Relaxed structures: Y2CuGa

In Y2CuGa, every Ga atom was replaced by Pt or Au. Each began in the structure of Y2CuGa, and the atoms and the lattice relaxed within its symmetry.

Y2CuGa (Fm-3m), relaxed in SCAN (VASP):
{"group": "Fm-3m", "cell": {"a": 7.04}, "sites": [["Cu", "4a", 0, 0, 0], ["Ga", "4b", 0, 0, 0.5], ["Y", "8c", 0.25, 0.25, 0.25]]}

Y2CuGa (Fm-3m), relaxed in OFR2 (VASP):
{"group": "Fm-3m", "cell": {"a": 6.998}, "sites": [["Cu", "4a", 0, 0, 0], ["Ga", "4b", 0, 0, 0.5], ["Y", "8c", 0.25, 0.25, 0.25]]}

Y2CuGa (Fm-3m), relaxed in HSE06 (our DFT code):
{"group": "Fm-3m", "cell": {"a": 7.092}, "sites": [["Cu", "4a", 0, 0, 0], ["Ga", "4b", 0, 0, 0.5], ["Y", "8c", 0.25, 0.25, 0.25]]}

Y2CuGa (Fm-3m), relaxed in N12-SX (VASP):
{"group": "Fm-3m", "cell": {"a": 7.077}, "sites": [["Cu", "4a", 0, 0, 0], ["Ga", "4b", 0, 0, 0.5], ["Y", "8c", 0.25, 0.25, 0.25]]}

Y2CuPt (Fm-3m), relaxed in SCAN (VASP):
{"group": "Fm-3m", "cell": {"a": 6.901}, "sites": [["Cu", "4a", 0, 0, 0], ["Pt", "4b", 0, 0, 0.5], ["Y", "8c", 0.25, 0.25, 0.25]]}

Y2CuPt (Fm-3m), relaxed in OFR2 (VASP):
{"group": "Fm-3m", "cell": {"a": 6.888}, "sites": [["Cu", "4a", 0, 0, 0], ["Pt", "4b", 0, 0, 0.5], ["Y", "8c", 0.25, 0.25, 0.25]]}

Y2CuPt (Fm-3m), relaxed in HSE06 (our DFT code):
{"group": "Fm-3m", "cell": {"a": 6.962}, "sites": [["Cu", "4a", 0, 0, 0], ["Pt", "4b", 0, 0, 0.5], ["Y", "8c", 0.25, 0.25, 0.25]]}

Y2CuPt (Fm-3m), relaxed in N12-SX (VASP):
{"group": "Fm-3m", "cell": {"a": 6.963}, "sites": [["Cu", "4a", 0, 0, 0], ["Pt", "4b", 0, 0, 0.5], ["Y", "8c", 0.25, 0.25, 0.25]]}

Y2CuAu (Fm-3m), relaxed in SCAN (VASP):
{"group": "Fm-3m", "cell": {"a": 7.023}, "sites": [["Au", "4b", 0, 0, 0.5], ["Cu", "4a", 0, 0, 0], ["Y", "8c", 0.25, 0.25, 0.25]]}

Y2CuAu (Fm-3m), relaxed in OFR2 (VASP):
{"group": "Fm-3m", "cell": {"a": 7.004}, "sites": [["Au", "4b", 0, 0, 0.5], ["Cu", "4a", 0, 0, 0], ["Y", "8c", 0.25, 0.25, 0.25]]}

Y2CuAu (Fm-3m), relaxed in HSE06 (our DFT code):
{"group": "Fm-3m", "cell": {"a": 7.1}, "sites": [["Au", "4b", 0, 0, 0.5], ["Cu", "4a", 0, 0, 0], ["Y", "8c", 0.25, 0.25, 0.25]]}

Y2CuAu (Fm-3m), held on the lattice of Y2CuGa, relaxed in SCAN (VASP):
{"group": "Fm-3m", "cell": {"a": 7.04}, "sites": [["Au", "4b", 0, 0, 0.5], ["Cu", "4a", 0, 0, 0], ["Y", "8c", 0.25, 0.25, 0.25]]}

Y2CuAu (Fm-3m), held on the lattice of Y2CuGa, relaxed in OFR2 (VASP):
{"group": "Fm-3m", "cell": {"a": 6.998}, "sites": [["Au", "4b", 0, 0, 0.5], ["Cu", "4a", 0, 0, 0], ["Y", "8c", 0.25, 0.25, 0.25]]}

Y2CuAu (Fm-3m), held on the lattice of Y2CuGa, relaxed in HSE06 (our DFT code):
{"group": "Fm-3m", "cell": {"a": 7.092}, "sites": [["Au", "4b", 0, 0, 0.5], ["Cu", "4a", 0, 0, 0], ["Y", "8c", 0.25, 0.25, 0.25]]}
